Hf2ZnCd (P4/mmm)

This crystal was derived from Hf2ZnIn (P4/mmm) by replacing In by Cd.

How was it computed?
We optimised the atoms and lattice with plane-wave r2SCAN in our DFT code, keeping the symmetry. For comparison we relaxed it with PBEsol (our DFT code).

Computing times, on virtual CPUs of a shared AMD EPYC server
Method | k-points | One run
r2SCAN (our DFT code) | 13×13×5 | 36 s on 1 CPU
PBEsol (our DFT code) | 13×13×5 | 21 s on 1 CPU
MGGAC (VASP) | 13×13×5 | not given
SCAN (GPAW) | 13×13×5 | not given
HSE06 (our DFT code) | 11×11×4 | 40 s on 4 CPUs
One run is the wall time to compute the 4-atom cell from scratch, at fixed geometry with those k-points, plus any analysis of its bands, orbitals and charges, which differs between methods.

The plasma energy is the unscreened one, from the bands' slopes on the Fermi surface, which was sampled on a fine grid of its own, and not on the k-mesh. It is not the plasmon's energy, which is shifted by transitions between bands. Among metals that have been measured, Drude fits to optical data mostly come within 10% of such values for simple and noble metals. They are up to about 40% lower for transition metals and their compounds, and lower still for strongly correlated ones. The mean over directions is a root mean square. Spin-orbit coupling can matter with Hf: in tests on metals with 5d elements, it lowered the plasma energy by 5% typically and 17% at most. The resistivity is only the part that phonons cause in a perfect, ordered crystal, by the Boltzmann equation with harmonic phonons and no thermal expansion. In tests, half of 74 compounds measured 1.1 to 2 times r2SCAN's value, or 1.2 to 2.1 times PBEsol's, in part from their defects. A quarter measured more, carbides often several times as much, and a few about a third less than was computed. Spin-orbit coupling is left out, and can matter with Hf: in tests with Ta, W, Re, Ir and Pt, leaving it out put the resistivity 4 to 36% low. The mean over directions is the inverse of the mean conductivity, and is near a polycrystal's value.

What does the calculation predict?
Property | Method and value
Formation energy (eV/atom) | r2SCAN gives −0.092, PBEsol gives −0.108
Volume per atom (Å³) | r2SCAN gives 19.23, PBEsol gives 18.74
Resistivity from phonons at 300 K (mean over directions), in μΩ cm | r2SCAN gives 27.2, PBEsol gives 24.2
Drude plasma energy (mean over directions), in eV | r2SCAN gives 4.66, PBEsol gives 4.79

It has no band gap in r2SCAN, and the states at the Fermi level are mainly Hf d. It has none in HSE06 either.

What is known of its stability?
At 0 K, r2SCAN finds no imaginary vibration in a supercell of 128 atoms.

Where are the atoms?
The crystal is tetragonal (P4/mmm). Its primitive cell in fractional coordinates:
a, b, c = 3.087, 3.087, 8.07 Å; α, β, γ = 90°, 90°, 90°
Zn 0.5 0.5 0
Cd 0.5 0.5 0.5
Hf 0 0 0.2297
Hf 0 0 0.7703